Relaxed structures: BaCaTi2O6

A uniaxial stress strained BaCaTi2O6 along [001]. Positive strain is tensile. The atoms and the rest of the lattice relaxed, so that the only stress is the imposed one.

BaCaTi2O6 (P4/mmm), -2% uniaxial strain along [001], relaxed in PBEsol (Quantum ESPRESSO):
{"group": "P4/mmm", "cell": {"a": 5.567, "c": 3.825}, "sites": [["Ba", "1c", 0.5, 0.5, 0], ["Ca", "1a", 0, 0, 0], ["O", "2f", 0, 0.5, 0], ["O", "4k", 0.2431, 0.2431, 0.5], ["Ti", "2e", 0, 0.5, 0.5]]}

BaCaTi2O6 (P4/mmm), -1% uniaxial strain along [001], relaxed in PBEsol (Quantum ESPRESSO):
{"group": "P4/mmm", "cell": {"a": 5.554, "c": 3.864}, "sites": [["Ba", "1c", 0.5, 0.5, 0], ["Ca", "1a", 0, 0, 0], ["O", "2f", 0, 0.5, 0], ["O", "4k", 0.2434, 0.2434, 0.5], ["Ti", "2e", 0, 0.5, 0.5]]}

BaCaTi2O6 (P4/mmm), +1% uniaxial strain along [001], relaxed in PBEsol (Quantum ESPRESSO):
{"group": "P4/mmm", "cell": {"a": 5.527, "c": 3.942}, "sites": [["Ba", "1c", 0.5, 0.5, 0], ["Ca", "1a", 0, 0, 0], ["O", "2f", 0, 0.5, 0], ["O", "4k", 0.2441, 0.2441, 0.5], ["Ti", "2e", 0, 0.5, 0.5]]}

BaCaTi2O6 (P4/mmm), +2% uniaxial strain along [001], relaxed in PBEsol (Quantum ESPRESSO):
{"group": "P4/mmm", "cell": {"a": 5.514, "c": 3.981}, "sites": [["Ba", "1c", 0.5, 0.5, 0], ["Ca", "1a", 0, 0, 0], ["O", "2f", 0, 0.5, 0], ["O", "4k", 0.2444, 0.2444, 0.5], ["Ti", "2e", 0, 0.5, 0.5]]}

BaCaTi2O6 (P4/mmm), +2% uniaxial strain along [001], other dimensions held, relaxed in PBEsol (Quantum ESPRESSO):
{"group": "P4/mmm", "cell": {"a": 5.541, "c": 3.981}, "sites": [["Ba", "1c", 0.5, 0.5, 0], ["Ca", "1a", 0, 0, 0], ["O", "2f", 0, 0.5, 0], ["O", "4k", 0.2444, 0.2444, 0.5], ["Ti", "2e", 0, 0.5, 0.5]]}
